Magnetic moments of BaMnOF4 (Fdd2)

The starting structure is that of BaVOF4 (Fdd2), with V replaced by Mn.

Method
VASP relaxed the atoms and the lattice in PBE+U, with PBE PAW potentials (O, F, Mn_pv, Ba_sv_GW), a 520 eV cutoff, Gaussian smearing of 0.05 eV, U = 3.9 eV on Mn d and 4×4×4 k-points along the computed cell's own vectors. r2SCAN was run once at that geometry, with no U, from the same starting spins. The spins are collinear and spin–orbit coupling is left out, so no moment has an orbital part. An atom's moment is the part within a sphere round it, so the atoms' moments needn't add up to the cell's. In a test, such moments on V to Ni lay typically 0.2 to 0.4 μB from measured ordered moments. In a test, a search of spin orders like the one below ended with antiparallel spins for three in four known antiferromagnets, and with parallel ones for seven in eight ferromagnets.

Computing times, on virtual CPUs of a shared Intel Xeon server
Method | k-points | Work | Runs | Total CPU time
PBE+U (VASP) | 4×4×4 | 1 cell of 28 atoms, relaxed | 4 | 5.8 h
r2SCAN (VASP) | 4×4×4 | 1 cell of 28 atoms, fixed geometry | 1 | 3.3 h
A total includes any relaxation, mostly from another method's geometry, and further runs for band edges, spin states, other properties or references, whose cells and meshes can differ.

The PBE+U formation energy is against the pure elements, each relaxed by the same method but with no U on Mn. It includes the fitted corrections of Wang et al. (2021) that the Materials Project uses: −0.687 eV for each O, −0.462 eV for each F and −1.668 eV for each Mn. In a test on known compounds, such values lay typically 0.05 eV per atom from measured enthalpies, and over 0.18 in one case of ten. It doesn't show whether the crystal is stable against other compounds.

Structure
The crystal is orthorhombic, Fdd2 (No. 43), with a = 7.565 Å, b = 27.895 Å, c = 7.782 Å. These and the sites are of the conventional cell, and the computed one has 28 atoms.

Element | Site | Position | Spin moment in PBE+U (μB) | Spin moment in r2SCAN (μB)
O | 16b | 0.3858, 0.0395, 0.0769 | 0.04 | 0.16
F | 16b | 0.0785, 0.2896, 0.0691 | −0.02 | 0.00
F | 16b | 0.2650, 0.1247, 0.1847 | −0.01 | 0.00
F | 16b | 0.0520, 0.0502, 0.1318 | −0.01 | 0.01
F | 16b | 0.1386, 0.1365, 0.6161 | 0.00 | 0.02
Mn | 16b | 0.2317, 0.0792, 0.0001 | 2.89 | 2.68
Ba | 16b | 0.2193, 0.0507, 0.4667 | 0.01 | 0.01

Results
Net spin moment of the 28-atom cell: PBE+U gives 12.00 μB, r2SCAN gives 12.00 μB
Formation energy: PBE+U gives −3.041 eV/atom
Volume: PBE+U gives 14.66 Å³ per atom

In PBE+U the state given has parallel spins, and a gap at the computed k-points. Its spins started with sizes of 5 μB on Mn. The crystal was first relaxed from a start with parallel spins, and two other patterns of signs were then tried at that geometry. The first state is the one given. The nearest other had antiparallel spins that cancel, and lay within 1 meV per atom of Mn of it, above or below. So small a difference leaves the true order open. The relaxation kept the symmetry of the atoms and their starting spins. Any distortions of under 0.02 Å were then averaged out.